Relaxed structures: GaSe

Biaxial strain was applied to GaSe in the (0001) plane. Positive strain is tensile. The atoms and the rest of the lattice relaxed, so that the only stress is the imposed one.

GaSe (P63mc), relaxed in PBE+D3(BJ):
{"group": "P6_3mc", "cell": {"a": 3.771, "c": 31.827}, "sites": [["Ga", "2a", 0, 0, 0.0396], ["Ga", "2a", 0, 0, 0.4629], ["Ga", "2b", "1/3", "2/3", 0.2122], ["Ga", "2b", "1/3", "2/3", 0.289], ["Se", "2a", 0, 0, 0.1753], ["Se", "2a", 0, 0, 0.326], ["Se", "2b", "1/3", "2/3", 0.4259], ["Se", "2b", "1/3", "2/3", 0.5766]]}

GaSe (P63mc), relaxed in r2SCAN+D3(BJ)-ATM:
{"group": "P6_3mc", "cell": {"a": 3.758, "c": 32.377}, "sites": [["Ga", "2a", 0, 0, 0.0386], ["Ga", "2a", 0, 0, 0.4635], ["Ga", "2b", "1/3", "2/3", 0.2132], ["Ga", "2b", "1/3", "2/3", 0.2883], ["Se", "2a", 0, 0, 0.1776], ["Se", "2a", 0, 0, 0.324], ["Se", "2b", "1/3", "2/3", 0.4279], ["Se", "2b", "1/3", "2/3", 0.5743]]}

GaSe (P63mc), -2.4% biaxial strain in the (0001) plane, relaxed in PBE+D3(BJ):
{"group": "P6_3mc", "cell": {"a": 3.681, "c": 32.244}, "sites": [["Ga", "2a", 0, 0, 0.0389], ["Ga", "2a", 0, 0, 0.4633], ["Ga", "2b", "1/3", "2/3", 0.2129], ["Ga", "2b", "1/3", "2/3", 0.2886], ["Se", "2a", 0, 0, 0.1752], ["Se", "2a", 0, 0, 0.3264], ["Se", "2b", "1/3", "2/3", 0.4255], ["Se", "2b", "1/3", "2/3", 0.5767]]}

GaSe (P63mc), -2.4% biaxial strain in the (0001) plane, relaxed in r2SCAN+D3(BJ)-ATM:
{"group": "P6_3mc", "cell": {"a": 3.668, "c": 32.81}, "sites": [["Ga", "2a", 0, 0, 0.038], ["Ga", "2a", 0, 0, 0.464], ["Ga", "2b", "1/3", "2/3", 0.2139], ["Ga", "2b", "1/3", "2/3", 0.2879], ["Se", "2a", 0, 0, 0.1775], ["Se", "2a", 0, 0, 0.3243], ["Se", "2b", "1/3", "2/3", 0.4276], ["Se", "2b", "1/3", "2/3", 0.5744]]}

GaSe (P63mc), -1.2% biaxial strain in the (0001) plane, relaxed in PBE+D3(BJ):
{"group": "P6_3mc", "cell": {"a": 3.726, "c": 32.04}, "sites": [["Ga", "2a", 0, 0, 0.0393], ["Ga", "2a", 0, 0, 0.4631], ["Ga", "2b", "1/3", "2/3", 0.2126], ["Ga", "2b", "1/3", "2/3", 0.2888], ["Se", "2a", 0, 0, 0.1752], ["Se", "2a", 0, 0, 0.3262], ["Se", "2b", "1/3", "2/3", 0.4257], ["Se", "2b", "1/3", "2/3", 0.5767]]}

GaSe (P63mc), -1.2% biaxial strain in the (0001) plane, relaxed in r2SCAN+D3(BJ)-ATM:
{"group": "P6_3mc", "cell": {"a": 3.713, "c": 32.598}, "sites": [["Ga", "2a", 0, 0, 0.0383], ["Ga", "2a", 0, 0, 0.4638], ["Ga", "2b", "1/3", "2/3", 0.2136], ["Ga", "2b", "1/3", "2/3", 0.2881], ["Se", "2a", 0, 0, 0.1776], ["Se", "2a", 0, 0, 0.3242], ["Se", "2b", "1/3", "2/3", 0.4277], ["Se", "2b", "1/3", "2/3", 0.5743]]}

GaSe (P63mc), +1.2% biaxial strain in the (0001) plane, relaxed in PBE+D3(BJ):
{"group": "P6_3mc", "cell": {"a": 3.816, "c": 31.605}, "sites": [["Ga", "2a", 0, 0, 0.04], ["Ga", "2a", 0, 0, 0.4626], ["Ga", "2b", "1/3", "2/3", 0.2118], ["Ga", "2b", "1/3", "2/3", 0.2892], ["Se", "2a", 0, 0, 0.1753], ["Se", "2a", 0, 0, 0.3258], ["Se", "2b", "1/3", "2/3", 0.4261], ["Se", "2b", "1/3", "2/3", 0.5766]]}

GaSe (P63mc), +1.2% biaxial strain in the (0001) plane, relaxed in r2SCAN+D3(BJ)-ATM:
{"group": "P6_3mc", "cell": {"a": 3.804, "c": 32.148}, "sites": [["Ga", "2a", 0, 0, 0.039], ["Ga", "2a", 0, 0, 0.4633], ["Ga", "2b", "1/3", "2/3", 0.2129], ["Ga", "2b", "1/3", "2/3", 0.2886], ["Se", "2a", 0, 0, 0.1776], ["Se", "2a", 0, 0, 0.3238], ["Se", "2b", "1/3", "2/3", 0.428], ["Se", "2b", "1/3", "2/3", 0.5742]]}

GaSe (P63mc), +2.4% biaxial strain in the (0001) plane, relaxed in PBE+D3(BJ):
{"group": "P6_3mc", "cell": {"a": 3.862, "c": 31.377}, "sites": [["Ga", "2a", 0, 0, 0.0404], ["Ga", "2a", 0, 0, 0.4624], ["Ga", "2b", "1/3", "2/3", 0.2114], ["Ga", "2b", "1/3", "2/3", 0.2895], ["Se", "2a", 0, 0, 0.1753], ["Se", "2a", 0, 0, 0.3256], ["Se", "2b", "1/3", "2/3", 0.4263], ["Se", "2b", "1/3", "2/3", 0.5766]]}

GaSe (P63mc), +2.4% biaxial strain in the (0001) plane, relaxed in r2SCAN+D3(BJ)-ATM:
{"group": "P6_3mc", "cell": {"a": 3.849, "c": 31.914}, "sites": [["Ga", "2a", 0, 0, 0.0394], ["Ga", "2a", 0, 0, 0.463], ["Ga", "2b", "1/3", "2/3", 0.2125], ["Ga", "2b", "1/3", "2/3", 0.2888], ["Se", "2a", 0, 0, 0.1777], ["Se", "2a", 0, 0, 0.3237], ["Se", "2b", "1/3", "2/3", 0.4282], ["Se", "2b", "1/3", "2/3", 0.5742]]}

GaSe (P63mc), +2.4% biaxial strain in the (0001) plane, other dimensions held, relaxed in PBE+D3(BJ):
{"group": "P6_3mc", "cell": {"a": 3.862, "c": 31.827}, "sites": [["Ga", "2a", 0, 0, 0.0399], ["Ga", "2a", 0, 0, 0.4628], ["Ga", "2b", "1/3", "2/3", 0.212], ["Ga", "2b", "1/3", "2/3", 0.289], ["Se", "2a", 0, 0, 0.1762], ["Se", "2a", 0, 0, 0.3248], ["Se", "2b", "1/3", "2/3", 0.4271], ["Se", "2b", "1/3", "2/3", 0.5757]]}

GaSe (P63mc), +2.4% biaxial strain in the (0001) plane, other dimensions held, relaxed in r2SCAN+D3(BJ)-ATM:
{"group": "P6_3mc", "cell": {"a": 3.849, "c": 32.372}, "sites": [["Ga", "2a", 0, 0, 0.0389], ["Ga", "2a", 0, 0, 0.4635], ["Ga", "2b", "1/3", "2/3", 0.213], ["Ga", "2b", "1/3", "2/3", 0.2883], ["Se", "2a", 0, 0, 0.1785], ["Se", "2a", 0, 0, 0.3228], ["Se", "2b", "1/3", "2/3", 0.4291], ["Se", "2b", "1/3", "2/3", 0.5733]]}
